Crystal record: CsPdO6Cl (P312)

CsPdO6Cl was derived from CsPdO6I (P312) by replacing I by Cl.

Method
The geometry is from r2SCAN (VASP, 520 eV cutoff) under symmetry constraints. Single-point runs followed with the hybrid HSE06 (Quantum ESPRESSO). Values from PBEsol (VASP) follow a separate relaxation.

Computing times, on virtual CPUs of a shared AMD EPYC server
Method | k-points | One run
r2SCAN (VASP) | 6×6×4 | not given
PBEsol (VASP) | 6×6×4 | not given
MS2 (GPAW) | 6×6×4 | 7.1 min on 4 CPUs
HSE06 (Quantum ESPRESSO) | 3×3×2 | not given
DD-r2SCANH (VASP) | 3×3×2 | not given
PBEsol+DMFT (w2dynamics) | 8×8×6 | not given
One run is the wall time to compute the 9-atom cell from scratch, at fixed geometry with those k-points, plus any analysis of its bands, orbitals and charges, which differs between methods. One run of DD-r2SCANH (VASP) leaves out the run for its permittivity. DMFT's k-points and times are for primitive cells, which can have fewer atoms, and one run covers its bands and all the iterations of its loop.

Structure
data_CsPdO6Cl
_symmetry_space_group_name_H-M 'P312'
_symmetry_Int_Tables_number 149
_cell_length_a 4.883
_cell_length_b 4.883
_cell_length_c 6.731
_cell_angle_alpha 90
_cell_angle_beta 90
_cell_angle_gamma 120
loop_
_atom_site_label
_atom_site_fract_x
_atom_site_fract_y
_atom_site_fract_z
O1 0.6542 0.0468 0.3536
Pd1 0.3333 0.6667 0.5
Cl1 0.6667 0.3333 0.5
Cs1 0 0 0

Properties
Property | r2SCAN | HSE06 | PBEsol
Band gap (eV) | 1.90 | 3.09 | 1.58
Formation energy (eV/atom) | −0.222 | n/a | −0.303
Volume per atom (Å³) | 15.45 | n/a | 15.22
Mean static permittivity | n/a | n/a | 9.4
Bulk modulus (GPa) | 64 | n/a | 62

In r2SCAN the gap is direct; the valence edge is mainly O p and Pd d; the conduction edge is mainly O p and Pd d. The machine-learned potential SevenNet-l3i5 disagrees on the formation energy, giving −0.054 eV/atom. TASK in the program GPAW has no result, as it didn't converge within the allowed steps. Dynamical mean-field theory (PBEsol+DMFT in w2dynamics; U = 5.2 eV and J = 0.7 eV on Pd d; a static U of 4 eV on Cl p and 8 eV on O p) describes the paramagnet at 600 K. Such results depend on U and J, and a gap is typically 0.6 eV off. The paramagnet is an insulator, whose states are 32% Pd d just below the gap and 47% just above. It has a gap of about 2.5 eV and no large unscreened d moment.

Stability
At 0 K, PBEsol finds no imaginary vibration at the zone centre, though the machine-learned potential SevenNet-l3i5 finds it unstable, with imaginary vibration at the zone centre (down to 261i cm⁻¹).